Computed properties of Li2ScTlS2Se2 (P1)

This crystal was modelled from LiTlSSe (Cc) by replacing 50% of the Tl by Sc in an ordered pattern.

We optimised the atoms and lattice with plane-wave HSE06 in our DFT code. For comparison we relaxed it with r2SCAN (our DFT code) and the machine-learned potential PET-OMat-S.

Computing times, on virtual CPUs of a shared AMD EPYC server
Method | k-points | One run
HSE06 (our DFT code) | 5×5×4 | 1.9 min on 2 CPUs
r2SCAN (our DFT code) | 5×5×4 | 97 s on 1 CPU
TASK (VASP) | 5×5×4 | not given
r2SCANh (our DFT code) | 3×3×2 | 87 s on 1 CPU
HSE06+BSE (VASP) | 5×5×5 | not given
PET-OMat-S | n/a | under 1 s on 1 CPU
One run is the wall time to compute the 8-atom cell from scratch, at fixed geometry with those k-points, plus any analysis of its bands, orbitals and charges, which differs between methods. Semilocal runs correct the energies, forces and stresses of r2SCANh (our DFT code) for a coarse k-mesh, and a single run's time leaves them out. The time of a method with +BSE in its name includes its semilocal bands and screening, but not the run whose gap it borrows.

Spin-orbit coupling is left out of the properties listed below, though the crystal holds Tl. The formation energy's elemental references include the S8 molecule.

Property | Method and value
Band gap (eV) | HSE06 gives 2.52, r2SCAN gives 1.85
Formation energy (eV/atom) | HSE06 gives −1.204, r2SCAN gives −1.246, PET-OMat-S gives −1.067
Volume per atom (Å³) | HSE06 gives 25.00, r2SCAN gives 25.05, PET-OMat-S gives 25.60
Bulk modulus (GPa) | PET-OMat-S gives 31
Harmonic-mean electron mass (m_e) | r2SCAN gives 0.677

In HSE06 the gap is indirect. LAK in the program VASP has no result, as its relaxation didn't settle in 14 steps. Excitons were added by the Bethe-Salpeter equation (HSE06+BSE, in VASP), on r2SCAN bands moved rigidly to the gap of HSE06. In tests, such excitons' binding energies lay 10 to 90% above those of published calculations. The ions are held still. In a polar crystal their screening weakens the real binding, at times severalfold if it is well under 1 eV. HSE06's gap is often 1 to 3 eV too narrow in a wide-gap crystal, and about 1 eV in a thin film, which puts the excitons too low by as much, and an index up to 15% too high. In HSE06+BSE, the lowest direct exciton's binding energy is 0.43 eV and the lowest bright exciton's energy is 2.41 eV. The binding energy counts from the smallest direct gap, and that exciton is bright.

At 0 K, HSE06 finds no imaginary vibration at the zone centre. Its HSE06 energy of mixing from LiTlSSe and LiScSSe in the Cc structure is +7 meV/atom.

{"space_group": "P1 (No. 1)", "abc_angstrom": [5.877, 5.881, 7.12], "angles": [114.33, 114.31, 90.03], "sites": [["Li", "1a", 0.8625, 0.1367, 0.0001], ["Li", "1a", 0.1386, 0.8603, 0.5004], ["S", "1a", 0.4909, 0.2343, 0.7448], ["S", "1a", 0.2408, 0.4833, 0.2545], ["Se", "1a", 0.7552, 0.9979, 0.2598], ["Se", "1a", 0.9765, 0.7432, 0.7402], ["Sc", "1a", 0.5977, 0.3609, 0.4993], ["Tl", "1a", 0.363, 0.6085, 0.9998]]}